FeNiTlTeS (C2221)

This crystal was modelled from FeNiTlS2 (I-4m2; itself made from Ni2TlS2 by substitution) by replacing 50% of the S by Te in an ordered pattern.

PBEsol: plane-wave DFT (VASP), gave the structure
SCAN: meta-GGA DFT (VASP), at the PBEsol geometry

Computing times, on virtual CPUs of a shared server
Method | k-points | One run
PBEsol (VASP) | 6×6×6 | 3.6 min on 6 CPUs
SCAN (VASP) | 6×6×6 | 8.8 min on 16 CPUs
One run is the wall time to compute the 10-atom cell from scratch, at fixed geometry with those k-points, plus any analysis of its bands, orbitals and charges, which differs between methods.

The density of states is a broadened average over interpolated bands, and can be 20% or more from the value at the Fermi level itself. The formation energy's elemental references include the S8 molecule. Bulk FeNiTlTeS was computed with parallel spins. At its relaxed geometry under PBEsol, one antiparallel start ends about 160 meV per magnetic atom lower, so the moment, gap and stability given are not the ground state's.

The crystal is orthorhombic (C2221). Its primitive cell in JSON:
{"lattice_angstrom": [[-3.7845, 3.7845, 0.0], [-3.8542, -3.8542, 0.0], [-1.9271, -1.9271, 6.9517]], "species": ["Te", "Te", "S", "S", "Fe", "Fe", "Ni", "Ni", "Tl", "Tl"], "fractional": [[0.0, 0.6362, 0.7275], [0.5, 0.8638, 0.2725], [0.5, 0.1667, 0.6666], [0.0, 0.3333, 0.3334], [0.75, 0.0192, 0.5], [0.25, 0.4808, 0.5], [0.75, 0.4882, 0.5], [0.25, 0.0118, 0.5], [0.0, 0.0031, 0.9938], [0.5, 0.4969, 0.0062]]}

Its PBEsol energy of mixing from FeNiTlS2 and FeNiTlTe2 in the I-4m2 structure is +14 meV/atom.

Formation energy (eV/atom): PBEsol gives −0.236
Spin moment per atom (μB): PBEsol gives 0.41, SCAN gives 0.67
Volume per atom (Å³): PBEsol gives 20.28
Density of states within 0.4 eV of E_F (states/eV per atom): PBEsol gives 0.75, SCAN gives 0.58

It has no band gap in PBEsol, and the states at the Fermi level are mainly Fe d and Ni d. The machine-learned potential PET-OMat-S has no result, as it relaxes the crystal to another structure.